Y2AuPt3 (P4mm)

Y2AuPt3 was derived from Y2AuAg3 (P4mm) by replacing Ag by Pt.

PBEsol: plane-wave DFT (our DFT code), gave the structure
HSE06: hybrid DFT (our DFT code), relaxed for itself
SevenNet-0: machine-learned potential, relaxed for itself
r2SCAN: meta-GGA DFT (our DFT code), relaxed for itself

Computing times, on virtual CPUs of a shared AMD EPYC server
Method | k-points | One run
PBEsol (our DFT code) | 10×10×4 | 38 s on 1 CPU
r2SCAN (our DFT code) | 10×10×4 | 44 s on 1 CPU
TM (VASP) | 10×10×4 | not given
HSE06 (our DFT code) | 8×8×3 | 62 s on 4 CPUs
HSE12 (our DFT code) | 8×8×3 | 60 s on 4 CPUs
SevenNet-0 | n/a | under 1 s on 1 CPU
One run is the wall time to compute the 6-atom cell from scratch, at fixed geometry with those k-points, plus any analysis of its bands, orbitals and charges, which differs between methods.

PBEsol: This metal's shear constants change too much with the k-mesh or smearing to give. HSE06 tends to make a metal's bands too wide and its moments too large, so a GGA is often nearer to measurement. The density of states is a broadened average over interpolated bands, and can be 20% or more from the value at the Fermi level itself.

The crystal is tetragonal (P4mm). Its primitive cell in POSCAR format:
Y2AuPt3
1.0
3.5897 0 0
0 3.5897 0
0 0 8.8738
Y Pt Au
2 3 1
Direct
0 0 0.9836
0.5 0.5 0.498
0 0 0.3244
0 0 0.6575
0.5 0.5 0.8313
0.5 0.5 0.1646

Property | PBEsol | HSE06 | SevenNet-0 | r2SCAN
Formation energy (eV/atom) | −0.861 | −1.018 | −0.984 | −0.978
Volume per atom (Å³) | 19.06 | 19.62 | 19.88 | 19.68
Bulk modulus (GPa) | 136 | 122 | 112 | n/a
Density of states at E_F (states/eV per atom) | 0.43 | 0.30 | n/a | 0.40
Highest phonon at Γ (cm⁻¹) | 179 | 176 | 166 | 176

It has no band gap in PBEsol. It has none in HSE06 or HSE12 either. With 13×13×5 k-points in place of 10×10×4, PBEsol gives a density of states at E_F of 0.49 states/eV per atom.

At 0 K, PBEsol finds no imaginary vibration at the zone centre, though r2SCAN finds it unstable against strain.